Computed properties of MnMo2Al3 (Cmmm)

MnMo2Al3 was derived from MnFe2Ga3 (Cmmm) by replacing Ga by Al, then replacing Fe by Mo.

Method
The geometry is from r2SCAN (our DFT code, 500 eV cutoff) under symmetry constraints. Values from the hybrid HSE06 (our DFT code) follow a separate relaxation.

Computing times, on virtual CPUs of a shared AMD EPYC server
Method | k-points | One run
r2SCAN (our DFT code) | 8×8×4 | 1.9 min on 1 CPU
MS1 (VASP) | 8×8×4 | not given
r2SCAN (our DFT code, second run) | 8×8×4 | 68 s on 1 CPU
HSE06 (our DFT code) | 8×8×4 | 55 s on 12 CPUs
PBEsol+DMFT (w2dynamics) | 10×8×10 | not given
One run is the wall time to compute the 12-atom cell from scratch, at fixed geometry with those k-points, plus any analysis of its bands, orbitals and charges, which differs between methods. DMFT's k-points and times are for primitive cells, which can have fewer atoms, and one run covers its bands and all the iterations of its loop.

The cell's proportions changed by 29% as it relaxed. r2SCAN tends to overstate a metal's moments. The formation energy's elemental references include antiferromagnetic fcc Mn. HSE06 tends to make a metal's bands too wide and its moments too large, so a GGA is often nearer to measurement. The density of states is a broadened average over interpolated bands, and can be 20% or more from the value at the Fermi level itself. Bulk MnMo2Al3 was computed with one antiparallel order, which can lower its symmetry. At its relaxed geometry under PBEsol, the parallel order ends about 80 meV per magnetic atom lower, so the moment, gap and stability given are not the ground state's. That test may not hold for r2SCAN, which finds much larger moments.

Properties
Formation energy (eV/atom): r2SCAN gives −0.146, HSE06 gives −0.063
Volume per atom (Å³): r2SCAN gives 14.70, HSE06 gives 15.09
Density of states within 0.4 eV of E_F (states/eV per atom): r2SCAN gives 0.68, HSE06 gives 0.56

It has no band gap in r2SCAN, and the states at the Fermi level are mainly Mo d and Mn d. It has none in HSE06 either. The hybrid HISS in our DFT code has no result, as its electronic state failed the program's own checks. The machine-learned potential SevenNet-l3i5 has no result, as it relaxes the parent to another structure. Dynamical mean-field theory (PBEsol+DMFT in w2dynamics; U = 6 eV and J = 0.76 eV on Mn d; U = 3.2 eV and J = 0.53 eV on Mo d) describes the paramagnet at 600 K. Such results depend on U and J. The paramagnet is a bad metal, in which d electrons of Mn scatter too strongly to form quasiparticles, so it has no mass enhancement. It has unscreened d moments of up to 2.5 μB.

Stability
At 0 K, r2SCAN finds no imaginary vibration at the zone centre.

Structure
The crystal is orthorhombic (Cmmm). Its 12-atom cell in POSCAR format:
MnMo2Al3
1.0
3.4427 0 0
1.7214 6.2244 0
0 0 8.2295
Mn Mo Al
2 4 6
Direct
0 0 0
0 0 0.5
0.6663 0.6674 0
0.3337 0.3326 0
0.6663 0.6674 0.5
0.3337 0.3326 0.5
0.5 0 0.25
0.8336 0.3329 0.25
0.1664 0.6671 0.25
0.5 0 0.75
0.8336 0.3329 0.75
0.1664 0.6671 0.75